Relaxed structures: Ca4BiAs

In Ca4BiAs, one As atom in 5 was replaced by Si, P or Ni. All runs used one cell of 30 atoms, in which the atoms and the lattice relaxed.

Ca4BiAs (I4mm), relaxed in PBEsol (VASP):
{"group": "I4mm", "cell": {"a": 4.652, "c": 16.295}, "sites": [["As", "2a", 0, 0, 0.6326], ["Bi", "2a", 0, 0, 0.3635], ["Ca", "2a", 0, 0, 0.1733], ["Ca", "2a", 0, 0, 0.8173], ["Ca", "4b", 0, 0.5, 0.0066]]}

Si substituting for As in Ca4BiAs (I4mm), 1 in 5, spin-polarized, relaxed in PBEsol (VASP):
{"group": "I4", "cell": {"a": 10.386, "c": 16.337}, "sites": [["As", "8c", 0.0989, 0.2985, 0.6682], ["Bi", "2a", 0, 0, 0.438], ["Bi", "8c", 0.1002, 0.3013, 0.9354], ["Ca", "2a", 0, 0, 0.6276], ["Ca", "2a", 0, 0, 0.9828], ["Ca", "4b", 0, 0.5, 0.2909], ["Ca", "8c", 0.0984, 0.2892, 0.1259], ["Ca", "8c", 0.0987, 0.8009, 0.2936], ["Ca", "8c", 0.0988, 0.3007, 0.4842], ["Ca", "8c", 0.1009, 0.7996, 0.7931], ["Si", "2a", 0, 0, 0.1682]]}

P substituting for As in Ca4BiAs (I4mm), 1 in 5, relaxed in PBEsol (VASP):
{"group": "I4", "cell": {"a": 10.383, "c": 16.265}, "sites": [["As", "8c", 0.1008, 0.3002, 0.6671], ["Bi", "2a", 0, 0, 0.4363], ["Bi", "8c", 0.1002, 0.2997, 0.9366], ["Ca", "2a", 0, 0, 0.6266], ["Ca", "2a", 0, 0, 0.9867], ["Ca", "4b", 0, 0.5, 0.2932], ["Ca", "8c", 0.0995, 0.8014, 0.2921], ["Ca", "8c", 0.0995, 0.2985, 0.1267], ["Ca", "8c", 0.0996, 0.2999, 0.4825], ["Ca", "8c", 0.1001, 0.8001, 0.7935], ["P", "2a", 0, 0, 0.1697]]}

Ni substituting for As in Ca4BiAs (I4mm), 1 in 5, spin-polarized, relaxed in PBEsol (VASP):
{"group": "I4", "cell": {"a": 10.404, "c": 16.286}, "sites": [["As", "8c", 0.0946, 0.2984, 0.667], ["Bi", "2a", 0, 0, 0.4326], ["Bi", "8c", 0.0998, 0.301, 0.936], ["Ca", "2a", 0, 0, 0.6258], ["Ca", "2a", 0, 0, 0.9914], ["Ca", "4b", 0, 0.5, 0.2944], ["Ca", "8c", 0.1002, 0.7995, 0.2897], ["Ca", "8c", 0.1007, 0.802, 0.7945], ["Ca", "8c", 0.1008, 0.2989, 0.4824], ["Ca", "8c", 0.103, 0.3082, 0.126], ["Ni", "2a", 0, 0, 0.1787]]}

Ni substituting for As in Ca4BiAs (I4mm), 1 in 5, spin-polarized, relaxed in r2SCAN (VASP) (doubtful):
{"group": "I4", "cell": {"a": 10.549, "c": 16.407}, "sites": [["As", "8c", 0.0937, 0.2974, 0.6672], ["Bi", "2a", 0, 0, 0.4321], ["Bi", "8c", 0.0999, 0.301, 0.9364], ["Ca", "2a", 0, 0, 0.6257], ["Ca", "2a", 0, 0, 0.9938], ["Ca", "4b", 0, 0.5, 0.2944], ["Ca", "8c", 0.1004, 0.8027, 0.7949], ["Ca", "8c", 0.1006, 0.7995, 0.2886], ["Ca", "8c", 0.1012, 0.299, 0.4822], ["Ca", "8c", 0.1045, 0.3098, 0.1264], ["Ni", "2a", 0, 0, 0.1767]]}
